Relaxed structures: Na2CdCl4

Films of Na2CdCl4 with (010) faces were cut to different thicknesses. Each has the bulk's composition, and bare surfaces. Indices refer to the conventional cell of the ordered crystal (Pbam). The in-plane lattice was held at the bulk's, and all atoms relaxed.

Na2CdCl4 (Pbam), relaxed in PBEsol (GPAW):
{"group": "Pbam", "cell": {"a": 6.977, "b": 11.821, "c": 3.912}, "sites": [["Cd", "2a", 0, 0, 0], ["Cl", "4g", 0.1242, 0.2044, 0], ["Cl", "4h", 0.2459, 0.9561, 0.5], ["Na", "4h", 0.0901, 0.6825, 0.5]]}

Na2CdCl4 (Pbam), relaxed in BLYP (SIESTA):
{"group": "Pbam", "cell": {"a": 7.222, "b": 12.424, "c": 4.072}, "sites": [["Cd", "2a", 0, 0, 0], ["Cl", "4g", 0.1209, 0.2039, 0], ["Cl", "4h", 0.2487, 0.9607, 0.5], ["Na", "4h", 0.0913, 0.6828, 0.5]]}

The (010) surface of Na2CdCl4 (Pbam), 5.9 Å film, relaxed in PBEsol (GPAW):
7
Lattice="3.912 0 0 0 6.9767 0 0 0 17.8445" pbc="T T F"
Cl 0 2.363 6.659
Na 1.956 0.721 7.19
Cl 1.956 5.168 8.114
Cd 0 3.488 8.922
Cl 1.956 1.808 9.73
Na 1.956 6.255 10.655
Cl 0 4.614 11.186

The (010) surface of Na2CdCl4 (Pbam), 5.9 Å film, relaxed in BLYP (SIESTA):
7
Lattice="4.0735 0 0 0 7.2216 0 0 0 17.8445" pbc="T T F"
Cl 0 2.365 6.613
Na 2.037 0.761 7.179
Cl 2.037 5.365 8.057
Cd 0 3.611 8.922
Cl 2.037 1.857 9.787
Na 2.037 6.461 10.665
Cl 0 4.857 11.232

The (010) surface of Na2CdCl4 (Pbam), 11.8 Å film, relaxed in PBEsol (GPAW):
14
Lattice="3.912 0 0 0 6.9767 0 0 0 23.7604" pbc="T T F"
Cl 0 2.297 6.545
Na 1.956 0.671 7.174
Cl 1.956 5.17 8.185
Cd 0 3.492 8.766
Cl 1.956 1.846 9.648
Cl 0 4.494 11.154
Na 1.956 6.449 11.279
Na 1.956 2.961 12.481
Cl 0 1.006 12.607
Cl 1.956 5.334 14.112
Cd 0 0.003 14.994
Cl 1.956 1.681 15.575
Na 1.956 4.159 16.586
Cl 0 5.786 17.215

The (010) surface of Na2CdCl4 (Pbam), 11.8 Å film, relaxed in BLYP (SIESTA):
14
Lattice="4.0735 0 0 0 7.2216 0 0 0 23.7604" pbc="T T F"
Cl 0 2.189 6.367
Na 2.037 0.644 7.068
Cl 2.037 5.254 7.785
Cd 0 3.628 8.547
Cl 2.037 1.927 9.598
Cl 0 4.821 10.989
Na 2.037 6.813 11.458
Na 2.037 3.202 12.302
Cl 0 1.21 12.771
Cl 2.037 5.538 14.162
Cd 0 0.017 15.213
Cl 2.037 1.644 15.975
Na 2.037 4.254 16.692
Cl 0 5.799 17.393

The (010) surface of Na2CdCl4 (Pbam), 17.7 Å film, relaxed in PBEsol (GPAW):
21
Lattice="3.912 0 0 0 6.9767 0 0 0 29.6763" pbc="T T F"
Cl 0 2.402 6.415
Na 1.956 0.803 7.066
Cl 1.956 5.278 7.945
Cd 0 3.658 8.597
Cl 1.956 2.02 9.545
Cl 0 4.748 10.956
Na 1.956 6.688 11.265
Na 1.956 3.206 12.254
Cl 0 1.262 12.57
Cl 1.956 5.429 13.975
Cd 0 0 14.838
Cl 1.956 1.547 15.701
Cl 0 5.715 17.107
Na 1.956 3.77 17.422
Na 1.956 0.289 18.411
Cl 0 2.228 18.721
Cl 1.956 4.956 20.132
Cd 0 3.319 21.079
Cl 1.956 1.698 21.731
Na 1.956 6.173 22.61
Cl 0 4.574 23.261

The (010) surface of Na2CdCl4 (Pbam), 17.7 Å film, relaxed in BLYP (SIESTA):
21
Lattice="4.0735 0 0 0 7.2216 0 0 0 29.6763" pbc="T T F"
Cl 0 2.32 6.081
Na 2.037 0.774 6.78
Cl 2.037 5.383 7.495
Cd 0 3.76 8.26
Cl 2.037 2.063 9.312
Cl 0 4.96 10.701
Na 2.037 6.949 11.168
Na 2.037 3.346 12.03
Cl 0 1.356 12.491
Cl 2.037 5.647 13.873
Cd 0 0 14.838
Cl 2.037 1.575 15.804
Cl 0 5.866 17.186
Na 2.037 3.876 17.646
Na 2.037 0.272 18.508
Cl 0 2.261 18.975
Cl 2.037 5.159 20.364
Cd 0 3.462 21.417
Cl 2.037 1.838 22.181
Na 2.037 6.448 22.896
Cl 0 4.902 23.595
